Relaxed structures: KLaSn2O6

Hydrostatic pressure was applied to KLaSn2O6. The atoms and the lattice relaxed at each pressure.

KLaSn2O6 (P4/mmm), unstable to distortion according to a learned potential, relaxed in WC (GPAW):
{"group": "P4/mmm", "cell": {"a": 4.041, "c": 8.16}, "sites": [["K", "1b", 0, 0, 0.5], ["La", "1a", 0, 0, 0], ["O", "1c", 0.5, 0.5, 0], ["O", "1d", 0.5, 0.5, 0.5], ["O", "4i", 0, 0.5, 0.2168], ["Sn", "2h", 0.5, 0.5, 0.2541]]}

KLaSn2O6 (P4/mmm), at 2.5 GPa, relaxed in r2SCAN (VASP):
{"group": "P4/mmm", "cell": {"a": 4.034, "c": 8.131}, "sites": [["K", "1b", 0, 0, 0.5], ["La", "1a", 0, 0, 0], ["O", "1c", 0.5, 0.5, 0], ["O", "1d", 0.5, 0.5, 0.5], ["O", "4i", 0, 0.5, 0.2195], ["Sn", "2h", 0.5, 0.5, 0.2546]]}

KLaSn2O6 (P4/mmm), at 2.5 GPa, relaxed in PBEsol (Quantum ESPRESSO):
{"group": "P4/mmm", "cell": {"a": 4.025, "c": 8.134}, "sites": [["K", "1b", 0, 0, 0.5], ["La", "1a", 0, 0, 0], ["O", "1c", 0.5, 0.5, 0], ["O", "1d", 0.5, 0.5, 0.5], ["O", "4i", 0, 0.5, 0.2168], ["Sn", "2h", 0.5, 0.5, 0.2543]]}

KLaSn2O6 (P4/mmm), at 2.5 GPa, relaxed in WC (SIESTA):
{"group": "P4/mmm", "cell": {"a": 4.054, "c": 8.231}, "sites": [["K", "1b", 0, 0, 0.5], ["La", "1a", 0, 0, 0], ["O", "1c", 0.5, 0.5, 0], ["O", "1d", 0.5, 0.5, 0.5], ["O", "4i", 0, 0.5, 0.2135], ["Sn", "2h", 0.5, 0.5, 0.2547]]}

KLaSn2O6 (P4/mmm), at 5 GPa, relaxed in r2SCAN (VASP):
{"group": "P4/mmm", "cell": {"a": 4.016, "c": 8.098}, "sites": [["K", "1b", 0, 0, 0.5], ["La", "1a", 0, 0, 0], ["O", "1c", 0.5, 0.5, 0], ["O", "1d", 0.5, 0.5, 0.5], ["O", "4i", 0, 0.5, 0.2199], ["Sn", "2h", 0.5, 0.5, 0.2549]]}

KLaSn2O6 (P4/mmm), at 5 GPa, relaxed in PBEsol (Quantum ESPRESSO):
{"group": "P4/mmm", "cell": {"a": 4.005, "c": 8.099}, "sites": [["K", "1b", 0, 0, 0.5], ["La", "1a", 0, 0, 0], ["O", "1c", 0.5, 0.5, 0], ["O", "1d", 0.5, 0.5, 0.5], ["O", "4i", 0, 0.5, 0.2173], ["Sn", "2h", 0.5, 0.5, 0.2546]]}

KLaSn2O6 (P4/mmm), at 5 GPa, relaxed in WC (SIESTA):
{"group": "P4/mmm", "cell": {"a": 4.033, "c": 8.19}, "sites": [["K", "1b", 0, 0, 0.5], ["La", "1a", 0, 0, 0], ["O", "1c", 0.5, 0.5, 0], ["O", "1d", 0.5, 0.5, 0.5], ["O", "4i", 0, 0.5, 0.2141], ["Sn", "2h", 0.5, 0.5, 0.2549]]}

KLaSn2O6 (P4/mmm), at 7.5 GPa, relaxed in r2SCAN (VASP):
{"group": "P4/mmm", "cell": {"a": 3.998, "c": 8.066}, "sites": [["K", "1b", 0, 0, 0.5], ["La", "1a", 0, 0, 0], ["O", "1c", 0.5, 0.5, 0], ["O", "1d", 0.5, 0.5, 0.5], ["O", "4i", 0, 0.5, 0.2203], ["Sn", "2h", 0.5, 0.5, 0.2551]]}

KLaSn2O6 (P4/mmm), at 7.5 GPa, relaxed in PBEsol (Quantum ESPRESSO):
{"group": "P4/mmm", "cell": {"a": 3.987, "c": 8.065}, "sites": [["K", "1b", 0, 0, 0.5], ["La", "1a", 0, 0, 0], ["O", "1c", 0.5, 0.5, 0], ["O", "1d", 0.5, 0.5, 0.5], ["O", "4i", 0, 0.5, 0.2177], ["Sn", "2h", 0.5, 0.5, 0.2548]]}

KLaSn2O6 (P4/mmm), at 7.5 GPa, relaxed in WC (SIESTA):
{"group": "P4/mmm", "cell": {"a": 4.015, "c": 8.153}, "sites": [["K", "1b", 0, 0, 0.5], ["La", "1a", 0, 0, 0], ["O", "1c", 0.5, 0.5, 0], ["O", "1d", 0.5, 0.5, 0.5], ["O", "4i", 0, 0.5, 0.2146], ["Sn", "2h", 0.5, 0.5, 0.2552]]}

KLaSn2O6 (P4/mmm), at 10 GPa, relaxed in r2SCAN (VASP):
{"group": "P4/mmm", "cell": {"a": 3.982, "c": 8.036}, "sites": [["K", "1b", 0, 0, 0.5], ["La", "1a", 0, 0, 0], ["O", "1c", 0.5, 0.5, 0], ["O", "1d", 0.5, 0.5, 0.5], ["O", "4i", 0, 0.5, 0.2206], ["Sn", "2h", 0.5, 0.5, 0.2553]]}

KLaSn2O6 (P4/mmm), at 10 GPa, relaxed in PBEsol (Quantum ESPRESSO):
{"group": "P4/mmm", "cell": {"a": 3.97, "c": 8.034}, "sites": [["K", "1b", 0, 0, 0.5], ["La", "1a", 0, 0, 0], ["O", "1c", 0.5, 0.5, 0], ["O", "1d", 0.5, 0.5, 0.5], ["O", "4i", 0, 0.5, 0.2181], ["Sn", "2h", 0.5, 0.5, 0.2551]]}

KLaSn2O6 (P4/mmm), at 10 GPa, relaxed in WC (GPAW):
{"group": "P4/mmm", "cell": {"a": 3.965, "c": 8.022}, "sites": [["K", "1b", 0, 0, 0.5], ["La", "1a", 0, 0, 0], ["O", "1c", 0.5, 0.5, 0], ["O", "1d", 0.5, 0.5, 0.5], ["O", "4i", 0, 0.5, 0.2188], ["Sn", "2h", 0.5, 0.5, 0.2552]]}
